BeSrCaFeO6 (F-43m)

BeSrCaFeO6 was derived from BaSrCaFeO6 (F-43m) by replacing Ba by Be.

How was it computed?
Structure relaxed by r2SCAN in our DFT code. Relaxed separately: PBEsol (our DFT code).

Computing times, on virtual CPUs of a shared Intel Xeon server
Method | k-points | One run
r2SCAN (our DFT code) | 7×7×7 | 2.1 min on 1 CPU
r2SCAN (VASP) | 7×7×7 | not given
PBEsol (our DFT code) | 7×7×7 | 96 s on 1 CPU
SCAN (VASP) | 7×7×7 | not given
OFR2 (VASP) | 7×7×7 | not given
HSE06 (our DFT code) | 7×7×7 | 1.9 min on 12 CPUs
PBEsol+DMFT (w2dynamics) | 12×12×12 | not given
One run is the wall time to compute the 10-atom cell from scratch, at fixed geometry with those k-points, plus any analysis of its bands, orbitals and charges, which differs between methods. DMFT's k-points and times are for primitive cells, which can have fewer atoms, and one run covers its bands and all the iterations of its loop.

The density of states is a broadened average over interpolated bands, and can be 20% or more from the value at the Fermi level itself. Bulk BeSrCaFeO6 was computed with parallel spins. At its relaxed geometry under PBEsol, the lower of two antiparallel starts ends about 30 meV per magnetic atom higher, and no other order was tried.

Where are the atoms?
The crystal is cubic (F-43m). Its primitive cell in extended XYZ format, in Å:
10
Lattice="0 3.9582 3.9582 3.9582 0 3.9582 3.9582 3.9582 0" pbc="T T T"
O 0.183 1.979 1.979
O 1.979 1.979 3.776
O 3.776 1.979 1.979
O 1.979 1.979 0.183
O 1.979 0.183 1.979
O 1.979 3.776 1.979
Ca 5.937 5.937 5.937
Fe 1.979 1.979 1.979
Sr 3.958 3.958 3.958
Be 0 0 0

What does the calculation predict?
Property | r2SCAN | PBEsol
Formation energy (eV/atom) | −1.486 | −1.409
Spin moment per atom (μB) | 0.40 | 0.40
Volume per atom (Å³) | 12.40 | 12.22
Density of states at E_F (states/eV per atom) | 0.30 | 0.32
Highest phonon at Γ (cm⁻¹) | n/a | 799

It has no band gap in r2SCAN, and the states at the Fermi level are mainly O p. It has none in HSE06 either. Dynamical mean-field theory (PBEsol+DMFT in w2dynamics; U = 7.2 eV and J = 0.82 eV on Fe d; a static U of 8 eV on O p) describes the paramagnet at 600 K. Such results depend on U and J, and some true Mott insulators stay metals. The paramagnet is a metal whose carriers scatter off the localised d electrons of Fe, so no mass enhancement is given. It has unscreened d moments of up to 2.6 μB.

What is known of its stability?
At 0 K, PBEsol finds it unstable, with imaginary vibration at the zone centre (down to 418i cm⁻¹).